Relaxed structures: MgY2Ga2

Films of MgY2Ga2 with (100) faces were cut to different thicknesses. Each has the bulk's composition, and bare surfaces. Indices refer to the conventional cell of the ordered crystal (P4/mbm). The in-plane lattice was held at the bulk's, and all atoms relaxed.

MgY2Ga2 (P4/mbm), relaxed in r2SCAN:
{"group": "P4/mbm", "cell": {"a": 7.378, "c": 4.283}, "sites": [["Ga", "4h", 0.1234, 0.3766, 0.5], ["Mg", "2b", 0, 0, 0.5], ["Y", "4g", 0.1738, 0.6738, 0]]}

MgY2Ga2 (P4/mbm), relaxed in PBEsol:
{"group": "P4/mbm", "cell": {"a": 7.302, "c": 4.239}, "sites": [["Ga", "4h", 0.1246, 0.3754, 0.5], ["Mg", "2b", 0, 0, 0.5], ["Y", "4g", 0.173, 0.673, 0]]}

The (100) surface of MgY2Ga2 (P4/mbm), 3.7 Å film, relaxed in r2SCAN:
5
Lattice="7.3776 0 0 0 4.2829 0 0 0 15.5294" pbc="T T F"
Y 4.818 0 6.619
Ga 2.678 2.141 6.864
Mg 0 2.141 7.765
Ga 4.7 2.141 8.665
Y 2.56 0 8.911

The (100) surface of MgY2Ga2 (P4/mbm), 3.7 Å film, relaxed in PBEsol:
5
Lattice="7.3049 0 0 0 4.2366 0 0 0 15.5294" pbc="T T F"
Y 4.798 0 6.655
Ga 2.658 2.118 6.839
Mg 0 2.118 7.765
Ga 4.646 2.118 8.691
Y 2.507 0 8.875

The (100) surface of MgY2Ga2 (P4/mbm), 7.3 Å film, relaxed in r2SCAN:
10
Lattice="7.3776 0 0 0 4.2829 0 0 0 19.1828" pbc="T T F"
Y 4.87 0 6.541
Ga 2.785 2.141 6.735
Mg 0.072 2.141 7.804
Ga 4.65 2.141 8.6
Y 2.378 0 8.973
Y 6.067 0 10.21
Ga 0.961 2.141 10.582
Mg 3.761 2.141 11.379
Ga 6.474 2.141 12.447
Y 1.181 0 12.641

The (100) surface of MgY2Ga2 (P4/mbm), 7.3 Å film, relaxed in PBEsol:
10
Lattice="7.3049 0 0 0 4.2366 0 0 0 19.1828" pbc="T T F"
Y 4.839 0 6.581
Ga 2.746 2.118 6.748
Mg 0.062 2.118 7.805
Ga 4.603 2.118 8.627
Y 2.36 0 8.976
Y 6.013 0 10.207
Ga 0.951 2.118 10.556
Mg 3.714 2.118 11.377
Ga 6.398 2.118 12.434
Y 1.186 0 12.601

The (100) surface of MgY2Ga2 (P4/mbm), 11.0 Å film, relaxed in r2SCAN:
15
Lattice="7.3776 0 0 0 4.2829 0 0 0 22.8361" pbc="T T F"
Y 4.821 0 6.548
Ga 2.755 2.141 6.753
Mg 0.054 2.141 7.78
Ga 4.607 2.141 8.601
Y 2.356 0 8.977
Y 6.079 0 10.153
Ga 0.926 2.141 10.512
Mg 3.689 2.141 11.418
Ga 6.452 2.141 12.325
Y 1.299 0 12.684
Y 5.022 0 13.859
Ga 2.77 2.141 14.235
Mg 7.324 2.141 15.056
Ga 4.623 2.141 16.083
Y 2.556 0 16.288

The (100) surface of MgY2Ga2 (P4/mbm), 11.0 Å film, relaxed in PBEsol:
15
Lattice="7.3049 0 0 0 4.2366 0 0 0 22.8361" pbc="T T F"
Y 4.803 0 6.607
Ga 2.73 2.118 6.78
Mg 0.055 2.118 7.802
Ga 4.571 2.118 8.645
Y 2.347 0 8.998
Y 6.028 0 10.168
Ga 0.926 2.118 10.511
Mg 3.652 2.118 11.418
Ga 6.379 2.118 12.325
Y 1.276 0 12.668
Y 4.958 0 13.838
Ga 2.734 2.118 14.191
Mg 7.25 2.118 15.035
Ga 4.575 2.118 16.056
Y 2.501 0 16.229

The (100) surface of MgY2Ga2 (P4/mbm), 14.6 Å film, relaxed in r2SCAN:
20
Lattice="7.3776 0 0 0 4.2829 0 0 0 26.4894" pbc="T T F"
Y 4.834 0 6.508
Ga 2.772 2.141 6.724
Mg 0.066 2.141 7.761
Ga 4.624 2.141 8.571
Y 2.377 0 8.954
Y 6.092 0 10.13
Ga 0.936 2.141 10.491
Mg 3.703 2.141 11.402
Ga 6.484 2.141 12.319
Y 1.312 0 12.667
Y 5.001 0 13.823
Ga 2.795 2.141 14.171
Mg 0.014 2.141 15.087
Ga 4.624 2.141 15.998
Y 2.403 0 16.36
Y 6.066 0 17.535
Ga 0.935 2.141 17.918
Mg 3.755 2.141 18.729
Ga 6.461 2.141 19.765
Y 1.145 0 19.982

The (100) surface of MgY2Ga2 (P4/mbm), 14.6 Å film, relaxed in PBEsol:
20
Lattice="7.3049 0 0 0 4.2366 0 0 0 26.4894" pbc="T T F"
Y 4.807 0 6.586
Ga 2.739 2.118 6.775
Mg 0.06 2.118 7.801
Ga 4.583 2.118 8.634
Y 2.363 0 8.996
Y 6.035 0 10.166
Ga 0.931 2.118 10.51
Mg 3.663 2.118 11.42
Ga 6.405 2.118 12.335
Y 1.286 0 12.669
Y 4.939 0 13.82
Ga 2.753 2.118 14.154
Mg 0.01 2.118 15.07
Ga 4.583 2.118 15.979
Y 2.383 0 16.323
Y 6.015 0 17.493
Ga 0.931 2.118 17.856
Mg 3.712 2.118 18.689
Ga 6.392 2.118 19.715
Y 1.154 0 19.903
